Relaxed structures: AuInSn

The amount of Ge in AuInSn was varied, by putting it in place of one Sn atom in cells of 24 and 12 atoms. In each cell the atoms and the lattice relaxed.

AuInSn (P42/mmc), relaxed in optB88-vdW (VASP) (doubtful: the k-mesh, or the interpolation on it, may be too coarse):
{"group": "P4_2/mmc", "cell": {"a": 4.743, "c": 6.804}, "sites": [["Au", "2c", 0, 0.5, 0], ["In", "2e", 0, 0, 0.25], ["Sn", "2f", 0.5, 0.5, 0.25]]}

AuInSn (P42/mmc), relaxed in HSE06 (our DFT code) (doubtful: the k-mesh, or the interpolation on it, may be too coarse):
{"group": "P4_2/mmc", "cell": {"a": 4.659, "c": 6.765}, "sites": [["Au", "2c", 0, 0.5, 0], ["In", "2e", 0, 0, 0.25], ["Sn", "2f", 0.5, 0.5, 0.25]]}

Ge substituting for Sn in AuInSn (P42/mmc), 12.5% Ge, relaxed in r2SCAN (our DFT code):
{"group": "I-4m2", "cell": {"a": 9.331, "c": 13.295}, "sites": [["Au", "8i", 0, 0.2516, 0.6252], ["Au", "8i", 0, 0.2539, 0.1271], ["Ge", "2c", 0, 0.5, 0.25], ["In", "8g", 0.2493, 0.2493, 0], ["In", "8h", 0.2475, 0.2525, 0.25], ["Sn", "2a", 0, 0, 0], ["Sn", "2b", 0, 0, 0.5], ["Sn", "2d", 0, 0.5, 0.75], ["Sn", "4e", 0, 0, 0.2499], ["Sn", "4f", 0, 0.5, 0.0031]]}

Ge substituting for Sn in AuInSn (P42/mmc), 12.5% Ge, relaxed in PBEsol (our DFT code):
{"group": "I-4m2", "cell": {"a": 9.279, "c": 13.215}, "sites": [["Au", "8i", 0, 0.2514, 0.6252], ["Au", "8i", 0, 0.2542, 0.1272], ["Ge", "2c", 0, 0.5, 0.25], ["In", "8g", 0.2493, 0.2493, 0], ["In", "8h", 0.2476, 0.2524, 0.25], ["Sn", "2a", 0, 0, 0], ["Sn", "2b", 0, 0, 0.5], ["Sn", "2d", 0, 0.5, 0.75], ["Sn", "4e", 0, 0, 0.2498], ["Sn", "4f", 0, 0.5, 0.0029]]}

Ge substituting for Sn in AuInSn (P42/mmc), 12.5% Ge, relaxed in HSE06 (our DFT code):
{"group": "I-4m2", "cell": {"a": 9.341, "c": 13.307}, "sites": [["Au", "8i", 0, 0.2518, 0.6252], ["Au", "8i", 0, 0.2532, 0.1269], ["Ge", "2c", 0, 0.5, 0.25], ["In", "8g", 0.2493, 0.2493, 0], ["In", "8h", 0.2475, 0.2525, 0.25], ["Sn", "2a", 0, 0, 0], ["Sn", "2b", 0, 0, 0.5], ["Sn", "2d", 0, 0.5, 0.75], ["Sn", "4e", 0, 0, 0.2501], ["Sn", "4f", 0, 0.5, 0.0033]]}

Ge substituting for Sn in AuInSn (P42/mmc), 25% Ge, relaxed in r2SCAN (our DFT code) (doubtful: the k-mesh, or the interpolation on it, may be too coarse):
{"group": "I-42m", "cell": {"a": 6.587, "c": 13.186}, "sites": [["Au", "8i", 0.2427, 0.2427, 0.1223], ["Ge", "2a", 0, 0, 0], ["In", "4c", 0, 0.5, 0], ["In", "4d", 0, 0.5, 0.25], ["Sn", "2b", 0, 0, 0.5], ["Sn", "4e", 0, 0, 0.2508]]}

Ge substituting for Sn in AuInSn (P42/mmc), 25% Ge, relaxed in PBEsol (our DFT code) (doubtful: the k-mesh, or the interpolation on it, may be too coarse):
{"group": "I-42m", "cell": {"a": 6.551, "c": 13.108}, "sites": [["Au", "8i", 0.2428, 0.2428, 0.1222], ["Ge", "2a", 0, 0, 0], ["In", "4c", 0, 0.5, 0], ["In", "4d", 0, 0.5, 0.25], ["Sn", "2b", 0, 0, 0.5], ["Sn", "4e", 0, 0, 0.251]]}

Ge substituting for Sn in AuInSn (P42/mmc), 25% Ge, relaxed in optB88-vdW (VASP) (doubtful: the k-mesh, or the interpolation on it, may be too coarse):
{"group": "I-42m", "cell": {"a": 6.685, "c": 13.378}, "sites": [["Au", "8i", 0.2432, 0.2432, 0.1223], ["Ge", "2a", 0, 0, 0], ["In", "4c", 0, 0.5, 0], ["In", "4d", 0, 0.5, 0.25], ["Sn", "2b", 0, 0, 0.5], ["Sn", "4e", 0, 0, 0.2507]]}

Ge substituting for Sn in AuInSn (P42/mmc), 25% Ge, relaxed in HSE06 (our DFT code) (doubtful: the k-mesh, or the interpolation on it, may be too coarse):
{"group": "I-42m", "cell": {"a": 6.596, "c": 13.199}, "sites": [["Au", "8i", 0.2436, 0.2436, 0.1225], ["Ge", "2a", 0, 0, 0], ["In", "4c", 0, 0.5, 0], ["In", "4d", 0, 0.5, 0.25], ["Sn", "2b", 0, 0, 0.5], ["Sn", "4e", 0, 0, 0.2502]]}
